Relaxed structures: CH8AsN3O4

Hydrostatic pressure was applied to CH8AsN3O4. The atoms and the lattice relaxed at each pressure.

CH8AsN3O4 (P21/c), relaxed in HSE06+D3 (VASP):
{"group": "P2_1/c", "cell": {"a": 6.023, "b": 13.473, "c": 7.757, "beta": 91.74}, "sites": [["As", "4e", 0.0354, 0.6331, 0.1084], ["C", "4e", 0.3943, 0.1201, 0.9518], ["H", "4e", 0.0314, 0.221, 0.6418], ["H", "4e", 0.1166, 0.0628, 0.8285], ["H", "4e", 0.1256, 0.0596, 0.0553], ["H", "4e", 0.233, 0.5338, 0.9365], ["H", "4e", 0.3598, 0.6865, 0.6842], ["H", "4e", 0.3622, 0.6663, 0.3729], ["H", "4e", 0.4067, 0.1491, 0.6972], ["H", "4e", 0.4129, 0.1034, 0.2097], ["N", "4e", 0.1942, 0.0785, 0.9422], ["N", "4e", 0.4917, 0.1303, 0.1064], ["N", "4e", 0.494, 0.1489, 0.8105], ["O", "4e", 0.1156, 0.0448, 0.3003], ["O", "4e", 0.1229, 0.7234, 0.2408], ["O", "4e", 0.1238, 0.1777, 0.5634], ["O", "4e", 0.2757, 0.5856, 0.0243]]}

CH8AsN3O4 (P21/c), relaxed in rVV10 (our DFT code):
{"group": "P2_1/c", "cell": {"a": 6.003, "b": 13.522, "c": 7.843, "beta": 91.76}, "sites": [["As", "4e", 0.0362, 0.6327, 0.1105], ["C", "4e", 0.3923, 0.1192, 0.9507], ["H", "4e", 0.039, 0.2194, 0.64], ["H", "4e", 0.1126, 0.0603, 0.8258], ["H", "4e", 0.1172, 0.0599, 0.0521], ["H", "4e", 0.2416, 0.536, 0.9362], ["H", "4e", 0.3557, 0.6851, 0.6834], ["H", "4e", 0.3633, 0.6667, 0.373], ["H", "4e", 0.4085, 0.148, 0.6966], ["H", "4e", 0.4087, 0.1027, 0.2088], ["N", "4e", 0.1871, 0.0796, 0.9396], ["N", "4e", 0.4901, 0.1291, 0.1058], ["N", "4e", 0.4974, 0.1461, 0.8098], ["O", "4e", 0.1132, 0.042, 0.2966], ["O", "4e", 0.1238, 0.725, 0.2424], ["O", "4e", 0.133, 0.1758, 0.5622], ["O", "4e", 0.286, 0.5876, 0.0245]]}

CH8AsN3O4 (P21/c), relaxed in r2SCAN+D3(BJ) (our DFT code):
{"group": "P2_1/c", "cell": {"a": 5.989, "b": 13.335, "c": 7.747, "beta": 91.73}, "sites": [["As", "4e", 0.0355, 0.6325, 0.1098], ["C", "4e", 0.3923, 0.1198, 0.9522], ["H", "4e", 0.0369, 0.2195, 0.6406], ["H", "4e", 0.1138, 0.0623, 0.8264], ["H", "4e", 0.1191, 0.06, 0.0539], ["H", "4e", 0.2383, 0.5359, 0.9369], ["H", "4e", 0.3566, 0.6854, 0.6827], ["H", "4e", 0.3631, 0.6664, 0.372], ["H", "4e", 0.4091, 0.1481, 0.697], ["H", "4e", 0.4092, 0.1032, 0.211], ["N", "4e", 0.1889, 0.0796, 0.941], ["N", "4e", 0.4892, 0.1303, 0.1077], ["N", "4e", 0.4965, 0.1471, 0.8108], ["O", "4e", 0.1118, 0.0421, 0.2988], ["O", "4e", 0.1198, 0.7242, 0.2417], ["O", "4e", 0.1285, 0.1751, 0.562], ["O", "4e", 0.2808, 0.5876, 0.0257]]}

CH8AsN3O4 (P21/c), relaxed in r2SCAN+D3(BJ)-ATM (our DFT code):
{"group": "P2_1/c", "cell": {"a": 6.018, "b": 13.375, "c": 7.744, "beta": 91.77}, "sites": [["As", "4e", 0.0361, 0.6325, 0.1095], ["C", "4e", 0.3921, 0.12, 0.9526], ["H", "4e", 0.0351, 0.2195, 0.6411], ["H", "4e", 0.1149, 0.0629, 0.8265], ["H", "4e", 0.1202, 0.0601, 0.0541], ["H", "4e", 0.2367, 0.5354, 0.937], ["H", "4e", 0.3585, 0.6858, 0.6821], ["H", "4e", 0.3642, 0.6662, 0.3714], ["H", "4e", 0.4084, 0.1485, 0.6974], ["H", "4e", 0.4091, 0.1033, 0.2115], ["N", "4e", 0.1902, 0.0794, 0.9413], ["N", "4e", 0.4886, 0.1304, 0.1082], ["N", "4e", 0.4955, 0.1476, 0.8112], ["O", "4e", 0.1115, 0.0429, 0.299], ["O", "4e", 0.1211, 0.724, 0.241], ["O", "4e", 0.1265, 0.1752, 0.5628], ["O", "4e", 0.2796, 0.5871, 0.0254]]}

CH8AsN3O4 (P21/c), at 2 GPa, relaxed in HSE06+D3 (VASP):
{"group": "P2_1/c", "cell": {"a": 5.718, "b": 12.987, "c": 7.799, "beta": 91.26}, "sites": [["As", "4e", 0.0276, 0.6316, 0.1127], ["C", "4e", 0.3956, 0.1192, 0.9469], ["H", "4e", 0.0489, 0.2211, 0.6361], ["H", "4e", 0.0995, 0.061, 0.8281], ["H", "4e", 0.1128, 0.0594, 0.0529], ["H", "4e", 0.2494, 0.5382, 0.9374], ["H", "4e", 0.3418, 0.6842, 0.6907], ["H", "4e", 0.347, 0.6657, 0.3807], ["H", "4e", 0.4104, 0.1472, 0.6933], ["H", "4e", 0.4168, 0.0998, 0.2027], ["N", "4e", 0.18, 0.0811, 0.9397], ["N", "4e", 0.4976, 0.6465, 0.6944], ["N", "4e", 0.4999, 0.6277, 0.4005], ["O", "4e", 0.1071, 0.725, 0.2479], ["O", "4e", 0.1224, 0.0365, 0.2976], ["O", "4e", 0.1437, 0.1757, 0.555], ["O", "4e", 0.2882, 0.5892, 0.0305]]}

CH8AsN3O4 (P21/c), at 2 GPa, relaxed in rVV10 (our DFT code):
{"group": "P2_1/c", "cell": {"a": 5.729, "b": 13.026, "c": 7.867, "beta": 91.1}, "sites": [["As", "4e", 0.0246, 0.6311, 0.1152], ["C", "4e", 0.3974, 0.1196, 0.9473], ["H", "4e", 0.0616, 0.22, 0.6329], ["H", "4e", 0.1009, 0.0609, 0.8267], ["H", "4e", 0.1105, 0.0595, 0.0513], ["H", "4e", 0.2559, 0.5415, 0.9369], ["H", "4e", 0.3349, 0.6843, 0.689], ["H", "4e", 0.3446, 0.6668, 0.3801], ["H", "4e", 0.4171, 0.1476, 0.6932], ["H", "4e", 0.4182, 0.0995, 0.2039], ["N", "4e", 0.1782, 0.0833, 0.9388], ["N", "4e", 0.4914, 0.6458, 0.6939], ["N", "4e", 0.4978, 0.6276, 0.3996], ["O", "4e", 0.1026, 0.7263, 0.2511], ["O", "4e", 0.122, 0.033, 0.294], ["O", "4e", 0.1571, 0.1738, 0.5524], ["O", "4e", 0.2945, 0.5926, 0.0306]]}

CH8AsN3O4 (P21/c), at 2 GPa, relaxed in r2SCAN+D3(BJ) (our DFT code):
{"group": "P2_1/c", "cell": {"a": 5.699, "b": 12.855, "c": 7.781, "beta": 90.98}, "sites": [["As", "4e", 0.0247, 0.6309, 0.1142], ["C", "4e", 0.3967, 0.1203, 0.9487], ["H", "4e", 0.0594, 0.2197, 0.6336], ["H", "4e", 0.1011, 0.0621, 0.828], ["H", "4e", 0.1113, 0.0594, 0.0536], ["H", "4e", 0.2534, 0.5417, 0.9371], ["H", "4e", 0.3363, 0.6847, 0.6885], ["H", "4e", 0.3447, 0.667, 0.3797], ["H", "4e", 0.4162, 0.1478, 0.6939], ["H", "4e", 0.4182, 0.1003, 0.2057], ["N", "4e", 0.179, 0.0831, 0.9407], ["N", "4e", 0.4932, 0.647, 0.693], ["N", "4e", 0.4991, 0.629, 0.398], ["O", "4e", 0.0989, 0.7256, 0.2497], ["O", "4e", 0.1193, 0.0329, 0.2963], ["O", "4e", 0.1523, 0.1729, 0.5523], ["O", "4e", 0.2905, 0.5931, 0.0308]]}

CH8AsN3O4 (P21/c), at 2 GPa, relaxed in r2SCAN+D3(BJ)-ATM (our DFT code):
{"group": "P2_1/c", "cell": {"a": 5.732, "b": 12.871, "c": 7.775, "beta": 91.08}, "sites": [["As", "4e", 0.0262, 0.6311, 0.1139], ["C", "4e", 0.3959, 0.1201, 0.9489], ["H", "4e", 0.0566, 0.2197, 0.6345], ["H", "4e", 0.1021, 0.0617, 0.8278], ["H", "4e", 0.112, 0.0594, 0.0537], ["H", "4e", 0.2519, 0.5411, 0.9369], ["H", "4e", 0.3389, 0.6846, 0.6882], ["H", "4e", 0.3471, 0.667, 0.379], ["H", "4e", 0.415, 0.1476, 0.694], ["H", "4e", 0.4169, 0.1006, 0.2063], ["N", "4e", 0.1798, 0.0825, 0.9406], ["N", "4e", 0.4946, 0.6467, 0.6928], ["N", "4e", 0.4993, 0.1291, 0.1025], ["O", "4e", 0.1017, 0.7257, 0.249], ["O", "4e", 0.118, 0.0337, 0.2964], ["O", "4e", 0.1496, 0.1733, 0.5531], ["O", "4e", 0.2897, 0.5925, 0.0304]]}

CH8AsN3O4 (P21/c), at 4 GPa, relaxed in HSE06+D3 (VASP):
{"group": "P2_1/c", "cell": {"a": 5.531, "b": 12.649, "c": 7.813, "beta": 90.93}, "sites": [["As", "4e", 0.0198, 0.6304, 0.1154], ["C", "4e", 0.3983, 0.12, 0.9466], ["H", "4e", 0.065, 0.221, 0.6321], ["H", "4e", 0.0903, 0.062, 0.8299], ["H", "4e", 0.1069, 0.0593, 0.0537], ["H", "4e", 0.2591, 0.5422, 0.9377], ["H", "4e", 0.3281, 0.6845, 0.6916], ["H", "4e", 0.3345, 0.6665, 0.3832], ["H", "4e", 0.4155, 0.1477, 0.693], ["H", "4e", 0.423, 0.0979, 0.2014], ["N", "4e", 0.1735, 0.0835, 0.9407], ["N", "4e", 0.4912, 0.6476, 0.6945], ["N", "4e", 0.4921, 0.6271, 0.402], ["O", "4e", 0.092, 0.726, 0.2529], ["O", "4e", 0.1274, 0.0299, 0.2963], ["O", "4e", 0.1609, 0.1738, 0.5494], ["O", "4e", 0.2944, 0.5929, 0.034]]}

CH8AsN3O4 (P21/c), at 4 GPa, relaxed in rVV10 (our DFT code):
{"group": "P2_1/c", "cell": {"a": 5.55, "b": 12.67, "c": 7.892, "beta": 90.75}, "sites": [["As", "4e", 0.0172, 0.6299, 0.1174], ["C", "4e", 0.3996, 0.1205, 0.9471], ["H", "4e", 0.0762, 0.2202, 0.629], ["H", "4e", 0.0906, 0.0629, 0.8292], ["H", "4e", 0.1036, 0.0603, 0.0525], ["H", "4e", 0.266, 0.545, 0.938], ["H", "4e", 0.3219, 0.6839, 0.6909], ["H", "4e", 0.332, 0.6673, 0.3832], ["H", "4e", 0.4207, 0.1476, 0.6933], ["H", "4e", 0.4247, 0.0975, 0.2022], ["N", "4e", 0.1709, 0.0864, 0.9404], ["N", "4e", 0.4861, 0.6466, 0.6941], ["N", "4e", 0.49, 0.627, 0.4015], ["O", "4e", 0.0881, 0.7273, 0.2555], ["O", "4e", 0.1282, 0.0269, 0.2933], ["O", "4e", 0.1726, 0.1721, 0.5472], ["O", "4e", 0.3008, 0.5958, 0.0349]]}

CH8AsN3O4 (P21/c), at 4 GPa, relaxed in r2SCAN+D3(BJ) (our DFT code):
{"group": "P2_1/c", "cell": {"a": 5.525, "b": 12.51, "c": 7.799, "beta": 90.63}, "sites": [["As", "4e", 0.0167, 0.6297, 0.1165], ["C", "4e", 0.3999, 0.1213, 0.9487], ["H", "4e", 0.075, 0.2196, 0.6301], ["H", "4e", 0.0928, 0.0637, 0.8304], ["H", "4e", 0.1064, 0.0596, 0.0549], ["H", "4e", 0.2621, 0.5455, 0.9375], ["H", "4e", 0.3226, 0.6848, 0.6901], ["H", "4e", 0.3315, 0.6676, 0.3823], ["H", "4e", 0.421, 0.1482, 0.694], ["H", "4e", 0.4255, 0.0984, 0.2044], ["N", "4e", 0.1732, 0.0857, 0.9423], ["N", "4e", 0.487, 0.6483, 0.693], ["N", "4e", 0.4906, 0.6285, 0.3995], ["O", "4e", 0.0836, 0.7267, 0.2539], ["O", "4e", 0.1248, 0.0267, 0.2951], ["O", "4e", 0.1687, 0.1708, 0.5473], ["O", "4e", 0.2956, 0.5965, 0.0344]]}

CH8AsN3O4 (P21/c), at 4 GPa, relaxed in r2SCAN+D3(BJ)-ATM (our DFT code):
{"group": "P2_1/c", "cell": {"a": 5.542, "b": 12.536, "c": 7.798, "beta": 90.68}, "sites": [["As", "4e", 0.0174, 0.6299, 0.1161], ["C", "4e", 0.3997, 0.121, 0.9489], ["H", "4e", 0.0737, 0.2196, 0.6307], ["H", "4e", 0.0936, 0.0634, 0.8305], ["H", "4e", 0.1069, 0.0596, 0.0551], ["H", "4e", 0.2613, 0.5453, 0.9373], ["H", "4e", 0.3238, 0.6845, 0.6898], ["H", "4e", 0.3328, 0.6677, 0.3818], ["H", "4e", 0.4205, 0.148, 0.6942], ["H", "4e", 0.4249, 0.0986, 0.2048], ["N", "4e", 0.1738, 0.0854, 0.9424], ["N", "4e", 0.4874, 0.6478, 0.6928], ["N", "4e", 0.4912, 0.6284, 0.3992], ["O", "4e", 0.085, 0.7267, 0.2534], ["O", "4e", 0.124, 0.0273, 0.2954], ["O", "4e", 0.1674, 0.1711, 0.5478], ["O", "4e", 0.295, 0.5964, 0.0339]]}

CH8AsN3O4 (P21/c), at 8 GPa, relaxed in HSE06+D3 (VASP):
{"group": "P2_1/c", "cell": {"a": 5.318, "b": 12.103, "c": 7.834, "beta": 90.85}, "sites": [["As", "4e", 0.0094, 0.629, 0.1171], ["C", "4e", 0.4023, 0.1215, 0.9504], ["H", "4e", 0.0789, 0.0643, 0.8362], ["H", "4e", 0.087, 0.2195, 0.6299], ["H", "4e", 0.101, 0.0595, 0.0589], ["H", "4e", 0.2701, 0.5481, 0.9375], ["H", "4e", 0.3109, 0.6841, 0.6903], ["H", "4e", 0.3171, 0.6691, 0.3832], ["H", "4e", 0.4205, 0.1467, 0.6967], ["H", "4e", 0.4342, 0.0966, 0.2038], ["N", "4e", 0.1665, 0.0866, 0.9465], ["N", "4e", 0.4803, 0.6274, 0.4], ["N", "4e", 0.4845, 0.6493, 0.6907], ["O", "4e", 0.0707, 0.7291, 0.256], ["O", "4e", 0.1325, 0.0212, 0.2948], ["O", "4e", 0.1838, 0.1699, 0.5451], ["O", "4e", 0.301, 0.5983, 0.0382]]}

CH8AsN3O4 (P21/c), at 8 GPa, relaxed in rVV10 (our DFT code):
{"group": "P2_1/c", "cell": {"a": 5.355, "b": 12.05, "c": 7.935, "beta": 90.74}, "sites": [["As", "4e", 0.006, 0.6285, 0.1198], ["C", "4e", 0.404, 0.1223, 0.9513], ["H", "4e", 0.0792, 0.0663, 0.8379], ["H", "4e", 0.0974, 0.2181, 0.6265], ["H", "4e", 0.1017, 0.0594, 0.0593], ["H", "4e", 0.276, 0.5508, 0.9396], ["H", "4e", 0.3065, 0.6833, 0.6903], ["H", "4e", 0.3126, 0.6704, 0.3849], ["H", "4e", 0.4233, 0.146, 0.6977], ["H", "4e", 0.4392, 0.0973, 0.2044], ["N", "4e", 0.165, 0.0898, 0.9482], ["N", "4e", 0.4757, 0.6273, 0.4003], ["N", "4e", 0.482, 0.6494, 0.69], ["O", "4e", 0.0656, 0.7314, 0.2583], ["O", "4e", 0.1352, 0.0179, 0.2915], ["O", "4e", 0.1943, 0.1673, 0.5428], ["O", "4e", 0.3054, 0.601, 0.0408]]}

CH8AsN3O4 (P21/c), at 8 GPa, relaxed in r2SCAN+D3(BJ) (our DFT code):
{"group": "P2_1/c", "cell": {"a": 5.322, "b": 11.903, "c": 7.851, "beta": 90.67}, "sites": [["As", "4e", 0.0054, 0.6286, 0.1187], ["C", "4e", 0.4047, 0.1229, 0.9531], ["H", "4e", 0.0815, 0.0666, 0.8396], ["H", "4e", 0.0975, 0.2172, 0.6277], ["H", "4e", 0.1047, 0.0586, 0.0621], ["H", "4e", 0.2706, 0.5514, 0.9381], ["H", "4e", 0.3064, 0.6836, 0.6892], ["H", "4e", 0.3116, 0.671, 0.3839], ["H", "4e", 0.4239, 0.146, 0.699], ["H", "4e", 0.4402, 0.0986, 0.2067], ["N", "4e", 0.1673, 0.0891, 0.9504], ["N", "4e", 0.4755, 0.6287, 0.3983], ["N", "4e", 0.4822, 0.6505, 0.6886], ["O", "4e", 0.061, 0.7312, 0.2561], ["O", "4e", 0.1311, 0.0181, 0.293], ["O", "4e", 0.1917, 0.1659, 0.543], ["O", "4e", 0.2995, 0.6019, 0.0393]]}

CH8AsN3O4 (P21/c), at 8 GPa, relaxed in r2SCAN+D3(BJ)-ATM (our DFT code):
{"group": "P2_1/c", "cell": {"a": 5.329, "b": 11.959, "c": 7.841, "beta": 90.61}, "sites": [["As", "4e", 0.0063, 0.6287, 0.1185], ["C", "4e", 0.404, 0.1228, 0.9524], ["H", "4e", 0.0817, 0.0663, 0.8382], ["H", "4e", 0.0955, 0.2178, 0.6279], ["H", "4e", 0.1034, 0.059, 0.0609], ["H", "4e", 0.2708, 0.551, 0.9381], ["H", "4e", 0.3071, 0.6838, 0.6894], ["H", "4e", 0.3134, 0.6704, 0.3838], ["H", "4e", 0.4239, 0.1467, 0.6981], ["H", "4e", 0.4383, 0.098, 0.2062], ["N", "4e", 0.1668, 0.0891, 0.9492], ["N", "4e", 0.4772, 0.6284, 0.3986], ["N", "4e", 0.4822, 0.6503, 0.6893], ["O", "4e", 0.0629, 0.7304, 0.2565], ["O", "4e", 0.1308, 0.0188, 0.2935], ["O", "4e", 0.19, 0.1667, 0.5431], ["O", "4e", 0.3, 0.6016, 0.0389]]}
